Relaxed structures: Nb5Se4

Biaxial strain was applied to Nb5Se4 in the (110) plane. Positive strain is tensile. The atoms and the rest of the lattice relaxed, so that the only stress is the imposed one.

Nb5Se4 (I4/m), +1% biaxial strain in the (110) plane, relaxed in r2SCAN:
{"group": "C2/m", "cell": {"a": 13.95, "b": 3.483, "c": 9.896, "beta": 134.14}, "sites": [["Nb", "2a", 0, 0, 0], ["Nb", "4i", 0.1252, 0.5, 0.3208], ["Nb", "4i", 0.1939, 0.5, 0.0682], ["Se", "4i", 0.0598, 0, 0.7797], ["Se", "4i", 0.22, 0.5, 0.6608]]}

Nb5Se4 (I4/m), +1% biaxial strain in the (110) plane, relaxed in PBEsol:
{"group": "C2/m", "cell": {"a": 13.832, "b": 3.434, "c": 9.813, "beta": 134.14}, "sites": [["Nb", "2a", 0, 0, 0], ["Nb", "4i", 0.1254, 0.5, 0.3221], ["Nb", "4i", 0.1948, 0.5, 0.0691], ["Se", "4i", 0.0589, 0, 0.7781], ["Se", "4i", 0.2192, 0.5, 0.6611]]}

Nb5Se4 (I4/m), +2% biaxial strain in the (110) plane, relaxed in r2SCAN:
{"group": "C2/m", "cell": {"a": 13.852, "b": 3.518, "c": 9.87, "beta": 133.4}, "sites": [["Nb", "2a", 0, 0, 0], ["Nb", "4i", 0.1245, 0.5, 0.3199], ["Nb", "4i", 0.1924, 0.5, 0.0673], ["Se", "4i", 0.0609, 0, 0.7816], ["Se", "4i", 0.2206, 0.5, 0.661]]}

Nb5Se4 (I4/m), +2% biaxial strain in the (110) plane, relaxed in PBEsol:
{"group": "C2/m", "cell": {"a": 13.733, "b": 3.468, "c": 9.783, "beta": 133.37}, "sites": [["Nb", "2a", 0, 0, 0], ["Nb", "4i", 0.1248, 0.5, 0.3217], ["Nb", "4i", 0.1935, 0.5, 0.0681], ["Se", "4i", 0.0599, 0, 0.7799], ["Se", "4i", 0.2201, 0.5, 0.662]]}

Nb5Se4 (I4/m), +3% biaxial strain in the (110) plane, relaxed in r2SCAN:
{"group": "C2/m", "cell": {"a": 13.765, "b": 3.552, "c": 9.861, "beta": 132.75}, "sites": [["Nb", "2a", 0, 0, 0], ["Nb", "4i", 0.1237, 0.5, 0.3185], ["Nb", "4i", 0.1907, 0.5, 0.0664], ["Se", "4i", 0.0622, 0, 0.7838], ["Se", "4i", 0.2214, 0.5, 0.661]]}

Nb5Se4 (I4/m), +3% biaxial strain in the (110) plane, relaxed in PBEsol:
{"group": "C2/m", "cell": {"a": 13.646, "b": 3.502, "c": 9.767, "beta": 132.68}, "sites": [["Nb", "2a", 0, 0, 0], ["Nb", "4i", 0.1241, 0.5, 0.3212], ["Nb", "4i", 0.1921, 0.5, 0.0672], ["Se", "4i", 0.0609, 0, 0.7818], ["Se", "4i", 0.2211, 0.5, 0.6628]]}

Nb5Se4 (I4/m), +3% biaxial strain in the (110) plane, other dimensions held, relaxed in r2SCAN:
{"group": "C2/m", "cell": {"a": 14.064, "b": 3.552, "c": 10.095, "beta": 134.15}, "sites": [["Nb", "2a", 0, 0, 0], ["Nb", "4i", 0.1239, 0.5, 0.317], ["Nb", "4i", 0.1919, 0.5, 0.0693], ["Se", "4i", 0.0636, 0, 0.7889], ["Se", "4i", 0.2216, 0.5, 0.659]]}

Nb5Se4 (I4/m), +3% biaxial strain in the (110) plane, other dimensions held, relaxed in PBEsol:
{"group": "C2/m", "cell": {"a": 13.946, "b": 3.502, "c": 10.01, "beta": 134.15}, "sites": [["Nb", "2a", 0, 0, 0], ["Nb", "4i", 0.1233, 0.5, 0.9297], ["Nb", "4i", 0.1951, 0.5, 0.3196], ["Se", "4i", 0.0607, 0, 0.3394], ["Se", "4i", 0.2247, 0.5, 0.7868]]}
